Relaxed structures: Au

Films of Au with (001) faces were cut to different thicknesses. Each has the bulk's composition, and bare surfaces. The in-plane lattice was held at the bulk's, and all atoms relaxed.

The (001) surface of Au (Fm-3m), 6.1 Å film, relaxed in PBEsol (VASP):
3
Lattice="2.8863 0 0 0 2.8863 0 0 0 17.0796" pbc="T T F"
Au 1.443 1.443 6.537
Au 0 0 8.54
Au 1.443 1.443 10.543

The (001) surface of Au (Fm-3m), 8.2 Å film, relaxed in PBEsol (VASP):
4
Lattice="2.8863 0 0 0 2.8863 0 0 0 19.1195" pbc="T T F"
Au 1.443 1.443 6.538
Au 0 0 8.542
Au 1.443 1.443 10.578
Au 0 0 12.582

The (001) surface of Au (Fm-3m), 10.2 Å film, relaxed in PBEsol (VASP):
5
Lattice="2.8863 0 0 0 2.8863 0 0 0 21.1593" pbc="T T F"
Au 1.443 1.443 6.538
Au 0 0 8.54
Au 1.443 1.443 10.58
Au 0 0 12.62
Au 1.443 1.443 14.621

The (001) surface of Au (Fm-3m), 12.2 Å film, relaxed in PBEsol (VASP):
6
Lattice="2.8863 0 0 0 2.8863 0 0 0 23.1991" pbc="T T F"
Au 1.443 1.443 6.537
Au 0 0 8.542
Au 1.443 1.443 10.578
Au 0 0 12.621
Au 1.443 1.443 14.657
Au 0 0 16.662
